Relaxed structures: HfGeSi2O8

Hydrostatic pressure was applied to HfGeSi2O8. The atoms and the lattice relaxed at each pressure.

HfGeSi2O8 (Pmmm), unstable to distortion according to a learned potential, relaxed in revTPSS (VASP):
{"group": "Pmmm", "cell": {"a": 2.866, "b": 6.328, "c": 6.336}, "sites": [["Ge", "1f", 0.5, 0.5, 0], ["Hf", "1g", 0, 0.5, 0.5], ["O", "2m", 0, 0.2955, 0], ["O", "2n", 0, 0.1753, 0.5], ["O", "2s", 0.5, 0, 0.1898], ["O", "2t", 0.5, 0.5, 0.2854], ["Si", "1a", 0, 0, 0], ["Si", "1d", 0.5, 0, 0.5]]}

HfGeSi2O8 (Pmmm), at 5 GPa, relaxed in r2SCAN (VASP):
{"group": "Pmmm", "cell": {"a": 2.845, "b": 6.253, "c": 6.262}, "sites": [["Ge", "1f", 0.5, 0.5, 0], ["Hf", "1g", 0, 0.5, 0.5], ["O", "2m", 0, 0.2947, 0], ["O", "2n", 0, 0.1755, 0.5], ["O", "2s", 0.5, 0, 0.1909], ["O", "2t", 0.5, 0.5, 0.2848], ["Si", "1a", 0, 0, 0], ["Si", "1d", 0.5, 0, 0.5]]}

HfGeSi2O8 (Pmmm), at 5 GPa, relaxed in PBEsol (GPAW):
{"group": "Pmmm", "cell": {"a": 2.857, "b": 6.287, "c": 6.312}, "sites": [["Ge", "1f", 0.5, 0.5, 0], ["Hf", "1g", 0, 0.5, 0.5], ["O", "2m", 0, 0.2954, 0], ["O", "2n", 0, 0.1754, 0.5], ["O", "2s", 0.5, 0, 0.1904], ["O", "2t", 0.5, 0.5, 0.2851], ["Si", "1a", 0, 0, 0], ["Si", "1d", 0.5, 0, 0.5]]}

HfGeSi2O8 (Pmmm), at 10 GPa, relaxed in r2SCAN (VASP):
{"group": "Pmmm", "cell": {"a": 2.835, "b": 6.212, "c": 6.221}, "sites": [["Ge", "1f", 0.5, 0.5, 0], ["Hf", "1g", 0, 0.5, 0.5], ["O", "2m", 0, 0.294, 0], ["O", "2n", 0, 0.1757, 0.5], ["O", "2s", 0.5, 0, 0.1918], ["O", "2t", 0.5, 0.5, 0.2844], ["Si", "1a", 0, 0, 0], ["Si", "1d", 0.5, 0, 0.5]]}

HfGeSi2O8 (Pmmm), at 10 GPa, relaxed in PBEsol (GPAW):
{"group": "Pmmm", "cell": {"a": 2.846, "b": 6.243, "c": 6.269}, "sites": [["Ge", "1f", 0.5, 0.5, 0], ["Hf", "1g", 0, 0.5, 0.5], ["O", "2m", 0, 0.2946, 0], ["O", "2n", 0, 0.1756, 0.5], ["O", "2s", 0.5, 0, 0.1914], ["O", "2t", 0.5, 0.5, 0.2847], ["Si", "1a", 0, 0, 0], ["Si", "1d", 0.5, 0, 0.5]]}

HfGeSi2O8 (Pmmm), at 20 GPa, relaxed in r2SCAN (VASP):
{"group": "Pmmm", "cell": {"a": 2.814, "b": 6.141, "c": 6.15}, "sites": [["Ge", "1f", 0.5, 0.5, 0], ["Hf", "1g", 0, 0.5, 0.5], ["O", "2m", 0, 0.2929, 0], ["O", "2n", 0, 0.176, 0.5], ["O", "2s", 0.5, 0, 0.1931], ["O", "2t", 0.5, 0.5, 0.2837], ["Si", "1a", 0, 0, 0], ["Si", "1d", 0.5, 0, 0.5]]}

HfGeSi2O8 (Pmmm), at 20 GPa, relaxed in PBEsol (GPAW):
{"group": "Pmmm", "cell": {"a": 2.825, "b": 6.168, "c": 6.196}, "sites": [["Ge", "1f", 0.5, 0.5, 0], ["Hf", "1g", 0, 0.5, 0.5], ["O", "2m", 0, 0.2934, 0], ["O", "2n", 0, 0.1758, 0.5], ["O", "2s", 0.5, 0, 0.1928], ["O", "2t", 0.5, 0.5, 0.2841], ["Si", "1a", 0, 0, 0], ["Si", "1d", 0.5, 0, 0.5]]}

HfGeSi2O8 (Pmmm), at 20 GPa, relaxed in revTPSS (VASP):
{"group": "Pmmm", "cell": {"a": 2.821, "b": 6.162, "c": 6.171}, "sites": [["Ge", "1f", 0.5, 0.5, 0], ["Hf", "1g", 0, 0.5, 0.5], ["O", "2m", 0, 0.2929, 0], ["O", "2n", 0, 0.1761, 0.5], ["O", "2s", 0.5, 0, 0.1932], ["O", "2t", 0.5, 0.5, 0.2837], ["Si", "1a", 0, 0, 0], ["Si", "1d", 0.5, 0, 0.5]]}
